Relaxed structures: NiBr2

In NiBr2, every Ni atom was replaced by Mn, Fe or Sn. Each began in the structure of NiBr2, and the atoms and the lattice relaxed within its symmetry.

SnBr2 (P-3m1), held on the lattice of NiBr2, relaxed in rev-vdW-DF2 (VASP):
{"group": "P-3m1", "cell": {"a": 3.651, "c": 6.026}, "sites": [["Br", "2d", "1/3", "2/3", 0.3119], ["Sn", "1a", 0, 0, 0]]}
